Relaxed structures: Y2Sc2BBr5

In Y2Sc2BBr5, one Br atom in 15 (next to 3 Sc and 1 Y) was replaced by Cl or Se. All runs used one cell of 30 atoms, in which the atoms and the lattice relaxed.

Y2Sc2BBr5 (C2/m), relaxed in r2SCAN:
{"group": "C2/m", "cell": {"a": 17.326, "b": 3.81, "c": 8.123, "beta": 103.22}, "sites": [["B", "2a", 0, 0, 0], ["Br", "2c", 0, 0, 0.5], ["Br", "4i", 0.1706, 0.5, 0.3207], ["Br", "4i", 0.173, 0.5, 0.8473], ["Sc", "4i", 0.1383, 0, 0.0705], ["Y", "4i", 0.0002, 0.5, 0.21]]}

Y2Sc2BBr5 (C2/m), relaxed in PBEsol:
{"group": "C2/m", "cell": {"a": 16.973, "b": 3.75, "c": 8.034, "beta": 103.06}, "sites": [["B", "2a", 0, 0, 0], ["Br", "2c", 0, 0, 0.5], ["Br", "4i", 0.1715, 0.5, 0.3217], ["Br", "4i", 0.1744, 0.5, 0.8453], ["Sc", "4i", 0.1405, 0, 0.0706], ["Y", "4i", 0, 0.5, 0.2115]]}

Y2Sc2BBr5 (C2/m), relaxed in r2SCAN+rVV10:
{"group": "C2/m", "cell": {"a": 17.086, "b": 3.793, "c": 8.038, "beta": 103.65}, "sites": [["B", "2a", 0, 0, 0], ["Br", "2c", 0, 0, 0.5], ["Br", "4i", 0.1731, 0.5, 0.3261], ["Br", "4i", 0.1739, 0.5, 0.8441], ["Sc", "4i", 0.1405, 0, 0.0722], ["Y", "4i", 0.0009, 0.5, 0.2119]]}

Y2Sc2BBr5 (started in C2/m), relaxed in HSE06:
{"group": "P-1", "cell": {"a": 3.799, "b": 8.141, "c": 8.971, "alpha": 102.41, "beta": 102.22, "gamma": 90.01}, "sites": [["B", "1a", 0, 0, 0], ["Br", "1c", 0, 0.5, 0], ["Br", "2i", 0.328, 0.15, 0.6559], ["Br", "2i", 0.3316, 0.6841, 0.6636], ["Sc", "2i", 0.1355, 0.0684, 0.271], ["Y", "2i", 0.4998, 0.2087, 0.9993]]}

Cl substituting for Br (next to 3 Sc and 1 Y) in Y2Sc2BBr5 (C2/m), 1 in 15, relaxed in r2SCAN:
30
Lattice="1.824 -3.803 -7.9215 8.6198 5.7042 -0.0572 8.6201 -5.7045 -0.0572" pbc="T T T"
B 10.439 -5.701 -7.977
B 10.439 -1.905 -7.977
B 10.441 1.901 -7.973
Sc 12.705 -5.704 -7.425
Sc 4.087 -3.803 -7.374
Sc 12.706 -1.903 -7.424
Cl 7.281 -3.803 -6.894
Br 15.796 -1.889 -6.795
Br 7.177 -0.014 -6.737
Y 10.068 -7.604 -6.31
Y 10.033 -3.803 -6.322
Y 10.069 -0.002 -6.309
Br 12.828 0.009 -5.455
Br 12.787 -3.804 -5.447
Br 4.207 -1.911 -5.397
Br 9.505 -5.702 -4.021
Br 9.514 -1.906 -4.021
Br 9.543 1.903 -4.012
Br 6.246 -3.801 -2.568
Br 14.867 -1.905 -2.626
Br 6.259 0.001 -2.593
Y 8.992 -3.803 -1.716
Y 9 0 -1.723
Y 8.993 3.802 -1.716
Br 11.891 -3.81 -1.276
Br 11.888 -0.001 -1.277
Br 3.272 -1.893 -1.218
Sc 6.347 -1.884 -0.596
Sc 14.968 -0.001 -0.648
Sc 6.348 1.884 -0.595

Cl substituting for Br (next to 3 Sc and 1 Y) in Y2Sc2BBr5 (C2/m), 1 in 15, relaxed in PBEsol:
30
Lattice="1.7829 -3.744 -7.8413 8.4444 5.6162 -0.0524 8.4444 -5.6162 -0.0523" pbc="T T T"
B 10.221 -5.613 -7.891
B 10.221 -1.875 -7.891
B 1.787 -3.744 -7.834
Sc 12.478 -5.613 -7.344
Sc 4.046 -3.744 -7.298
Sc 12.478 -1.875 -7.343
Cl 7.09 -3.744 -6.813
Br 15.446 -1.862 -6.703
Br 7.003 -0.01 -6.65
Y 9.857 -7.487 -6.229
Y 9.814 -3.744 -6.242
Y 9.858 -0.001 -6.229
Br 12.532 -3.744 -5.378
Br 12.58 0.009 -5.387
Br 4.135 -1.881 -5.335
Br 9.31 -5.614 -3.975
Br 9.318 -1.875 -3.975
Br 9.348 1.874 -3.966
Br 14.55 -1.874 -2.599
Br 6.114 0.001 -2.57
Br 6.104 -3.743 -2.546
Y 8.815 -3.744 -1.705
Y 8.819 0 -1.711
Y 8.816 3.744 -1.705
Br 11.673 -3.747 -1.276
Br 11.669 -0.001 -1.275
Br 3.229 -1.868 -1.224
Sc 6.181 -1.857 -0.587
Sc 14.632 0 -0.633
Sc 6.181 1.858 -0.587

Cl substituting for Br (next to 3 Sc and 1 Y) in Y2Sc2BBr5 (C2/m), 1 in 15, relaxed in r2SCAN+rVV10:
30
Lattice="1.8296 -3.7873 -7.8369 8.502 5.6809 -0.0899 8.5022 -5.6812 -0.0897" pbc="T T T"
B 10.324 -5.678 -7.923
B 10.325 -1.897 -7.923
B 1.836 -3.787 -7.829
Sc 12.591 -5.678 -7.375
Sc 12.592 -1.897 -7.375
Sc 4.106 -3.787 -7.293
Cl 7.166 -3.787 -6.826
Br 15.59 -1.884 -6.753
Br 7.089 -0.01 -6.663
Y 9.966 -7.574 -6.26
Y 9.919 -3.788 -6.273
Y 9.967 -0.001 -6.26
Br 12.659 -3.787 -5.391
Br 12.711 0.009 -5.402
Br 4.208 -1.903 -5.312
Br 9.387 -5.679 -4.012
Br 9.393 -1.898 -4.012
Br 9.431 1.895 -4.001
Br 14.643 -1.896 -2.694
Br 6.141 -3.787 -2.603
Br 6.148 0.001 -2.626
Y 8.871 -3.787 -1.743
Y 8.873 0 -1.75
Y 8.871 3.786 -1.744
Br 11.751 -3.79 -1.334
Br 11.746 -0.001 -1.332
Br 3.25 -1.89 -1.244
Sc 14.74 -0.001 -0.709
Sc 6.228 -1.879 -0.625
Sc 6.229 1.879 -0.625

Cl substituting for Br (next to 3 Sc and 1 Y) in Y2Sc2BBr5 (C2/m), 1 in 15, relaxed in HSE06:
30
Lattice="1.8039 -3.7944 -7.9448 8.716 5.6898 -0.0126 8.7166 -5.6907 -0.0138" pbc="T T T"
B 19.225 -3.795 -7.967
B 10.517 -1.902 -7.957
Sc 12.768 -5.694 -7.405
Sc 4.04 -3.795 -7.398
Sc 12.769 -1.897 -7.404
Cl 7.368 -3.795 -6.898
Br 15.953 -1.883 -6.765
Br 7.238 -0.017 -6.751
Y 10.138 -7.587 -6.297
Y 10.116 -3.795 -6.306
Y 10.139 -0.003 -6.295
Br 12.881 -3.796 -5.44
Br 4.191 -1.907 -5.432
Br 12.908 0.008 -5.445
Br 9.593 -5.689 -3.989
Br 9.605 -1.902 -3.988
Br 9.626 1.898 -3.98
Br 6.33 -3.789 -2.514
Br 15.046 -1.903 -2.526
Br 6.348 0 -2.536
Y 9.088 -3.793 -1.668
Y 9.103 0 -1.674
Y 9.089 3.793 -1.667
Br 12.001 -3.805 -1.195
Br 3.285 -1.885 -1.182
Br 12 -0.001 -1.198
Sc 6.46 -1.878 -0.551
Sc 15.169 0 -0.562
Sc 6.461 1.877 -0.55
B 8.713 -1.893 -0.013

Se substituting for Br (next to 3 Sc and 1 Y) in Y2Sc2BBr5 (C2/m), 1 in 15, relaxed in r2SCAN:
30
Lattice="1.7834 -3.8249 -7.9187 8.5464 5.7363 -0.0293 8.5463 -5.7362 -0.0302" pbc="T T T"
B 1.824 -3.824 -7.911
Sc 12.58 -5.731 -7.389
Sc 4.178 -3.826 -7.36
Sc 12.579 -1.919 -7.387
Se 7.069 -3.826 -6.79
Br 15.632 -1.94 -6.751
Br 7.085 0.026 -6.726
Y 9.971 -7.656 -6.279
Y 9.855 -3.826 -6.271
Y 9.97 0.007 -6.279
Br 12.637 -3.825 -5.414
Br 4.146 -1.895 -5.387
Br 12.691 -0.02 -5.414
Br 9.456 -5.75 -3.967
Br 9.448 -1.897 -3.977
Br 9.449 1.911 -3.987
Br 14.741 -1.91 -2.571
Br 6.205 0.001 -2.609
Br 6.194 -3.826 -2.54
Y 8.929 -3.815 -1.696
Y 8.917 0 -1.697
Y 8.93 3.816 -1.69
Br 11.786 -3.781 -1.298
Br 3.241 -1.956 -1.267
Br 11.788 0.001 -1.247
Sc 6.228 -1.853 -0.555
Sc 14.86 0.002 -0.603
Sc 6.228 1.852 -0.554
B 8.542 -1.911 -0.032
B 8.541 1.91 -0.031

Se substituting for Br (next to 3 Sc and 1 Y) in Y2Sc2BBr5 (C2/m), 1 in 15, relaxed in PBEsol:
30
Lattice="1.7452 -3.764 -7.8324 8.3928 5.6456 -0.0226 8.3925 -5.6452 -0.0232" pbc="T T T"
B 1.781 -3.763 -7.827
Sc 12.381 -5.638 -7.302
Sc 4.124 -3.765 -7.283
Sc 12.38 -1.889 -7.3
Se 6.914 -3.765 -6.678
Br 15.323 -1.906 -6.65
Br 6.929 0.024 -6.631
Y 9.78 -7.533 -6.193
Y 9.674 -3.765 -6.187
Y 9.779 0.006 -6.192
Br 12.419 -3.764 -5.339
Br 4.077 -1.865 -5.321
Br 12.468 -0.017 -5.341
Br 9.288 -5.658 -3.919
Br 9.274 -1.867 -3.927
Br 9.277 1.881 -3.938
Br 6.077 0.001 -2.575
Br 6.071 -3.765 -2.518
Br 14.462 -1.88 -2.541
Y 8.772 -3.755 -1.684
Y 8.762 0.001 -1.685
Y 8.773 3.755 -1.679
Br 11.596 -3.724 -1.289
Br 3.204 -1.923 -1.265
Br 11.6 0.001 -1.243
Sc 14.559 0.003 -0.586
Sc 6.087 -1.828 -0.544
Sc 6.086 1.826 -0.543
B 8.389 -1.882 -0.027
B 8.388 1.881 -0.025

Se substituting for Br (next to 3 Sc and 1 Y) in Y2Sc2BBr5 (C2/m), 1 in 15, relaxed in r2SCAN+rVV10:
30
Lattice="1.7934 -3.8081 -7.8278 8.4559 5.7115 -0.0604 8.4559 -5.7115 -0.0609" pbc="T T T"
B 1.828 -3.807 -7.822
Sc 12.502 -5.707 -7.333
Sc 4.183 -3.809 -7.274
Sc 12.502 -1.908 -7.33
Se 7.012 -3.809 -6.704
Br 15.476 -1.93 -6.702
Br 7.019 0.025 -6.646
Y 9.894 -7.622 -6.224
Y 9.788 -3.809 -6.216
Y 9.893 0.007 -6.224
Br 12.554 -3.808 -5.353
Br 12.601 -0.017 -5.352
Br 4.146 -1.888 -5.295
Br 9.374 -5.726 -3.954
Br 9.364 -1.888 -3.963
Br 9.36 1.902 -3.973
Br 6.111 -3.808 -2.575
Br 14.567 -1.904 -2.636
Br 6.121 0.001 -2.636
Y 8.831 -3.799 -1.724
Y 8.823 0.001 -1.723
Y 8.832 3.799 -1.717
Br 11.677 -3.768 -1.35
Br 3.223 -1.946 -1.287
Br 11.684 0.001 -1.298
Sc 14.675 0.002 -0.663
Sc 6.14 -1.847 -0.582
Sc 6.14 1.845 -0.581
B 8.454 -1.903 -0.064
B 8.453 1.902 -0.062

Se substituting for Br (next to 3 Sc and 1 Y) in Y2Sc2BBr5 (C2/m), 1 in 15, relaxed in HSE06:
30
Lattice="1.7573 -3.8187 -7.943 8.5843 5.7263 0.0077 8.5841 -5.726 0.0058" pbc="T T T"
B 1.804 -3.817 -7.933
Sc 12.577 -5.722 -7.374
Sc 4.137 -3.82 -7.382
Sc 12.576 -1.914 -7.373
Se 7.066 -3.82 -6.8
Br 15.674 -1.939 -6.733
Br 7.089 0.028 -6.743
Y 9.983 -7.652 -6.277
Y 9.856 -3.82 -6.262
Y 9.982 0.016 -6.276
Br 12.644 -3.819 -5.41
Br 4.125 -1.89 -5.424
Br 12.709 -0.022 -5.414
Br 9.476 -1.891 -3.954
Br 9.477 1.906 -3.96
Br 9.483 -5.741 -3.939
Br 6.241 0.002 -2.563
Br 6.233 -3.819 -2.498
Br 14.817 -1.907 -2.491
Y 8.969 -3.799 -1.654
Y 8.956 0.001 -1.651
Y 8.97 3.8 -1.647
Br 11.831 -3.773 -1.237
Br 3.248 -1.954 -1.243
Br 11.831 0.001 -1.177
Sc 6.279 -1.852 -0.52
Sc 14.954 0.002 -0.53
Sc 6.279 1.85 -0.519
B 8.58 -1.904 0.004
B 8.579 1.904 0.005
